HfTa3WC5 (I4mm)

The starting structure is that of TaC (Fm-3m), with 1/5 of the Ta replaced by Hf and 1/5 of the Ta replaced by W in one ordered arrangement.

Method
r2SCAN: meta-GGA DFT (our DFT code), gave the structure
PBEsol: plane-wave DFT (our DFT code), relaxed for itself
PET-OMat-S: machine-learned potential, relaxed for itself

Computing times, on virtual CPUs of a shared AMD EPYC server
Method | k-points | One run
r2SCAN (our DFT code) | 9×9×9 | 1.9 min on 1 CPU
r2SCAN (VASP) | 9×9×9 | not given
PBEsol (our DFT code) | 9×9×9 | 80 s on 1 CPU
r2SCAN+SOC (our DFT code) | 9×9×9 | 2.2 min on 2 CPUs
HSE06 (our DFT code) | 9×9×9 | 80 s on 12 CPUs
HSE12s (our DFT code) | 9×9×9 | 77 s on 12 CPUs
PET-OMat-S | n/a | under 1 s on 1 CPU
One run is the wall time to compute the 10-atom cell from scratch, at fixed geometry with those k-points, plus any analysis of its bands, orbitals and charges, which differs between methods.

The formation energy's elemental references include diamond-cubic C. The density of states is a broadened average over interpolated bands, and can be 20% or more from the value at the Fermi level itself.

Structure
The crystal is tetragonal (I4mm). Its primitive cell in extended XYZ format, in Å:
10
Lattice="0 -3.1649 0 -3.1649 0 0 1.5825 -1.5825 -11.1715" pbc="T T T"
C 0 -3.165 -2.291
C -1.582 -1.582 -4.469
C 0 -3.165 -6.693
C -1.582 -1.582 -8.888
C -1.582 -1.582 -0.004
Hf 0 -3.165 -0.008
Ta -1.582 -1.582 -2.277
Ta -1.582 -1.582 -6.662
Ta 0 -3.165 -8.906
W 0 -3.165 -4.489

Stability
At 0 K, PBEsol finds no imaginary vibration at the zone centre, though PET-OMat-S finds it unstable, with imaginary vibration in a supercell of 40 atoms (down to 125i cm⁻¹).

Properties
Property | r2SCAN | PBEsol | PET-OMat-S
Formation energy (eV/atom) | −0.624 | −0.575 | −0.535
Volume per atom (Å³) | 11.19 | 11.01 | 11.30
Bulk modulus (GPa) | n/a | 332 | 303
Density of states at E_F (states/eV per atom) | 0.31 | 0.32 | n/a
Shear modulus (GPa) | n/a | 216 | 181
Debye temperature from elasticity (K) | n/a | 571 | 526

It has no band gap in r2SCAN, and the states at the Fermi level are mainly Ta d and W d. It has none in HSE06 or HSE12s either.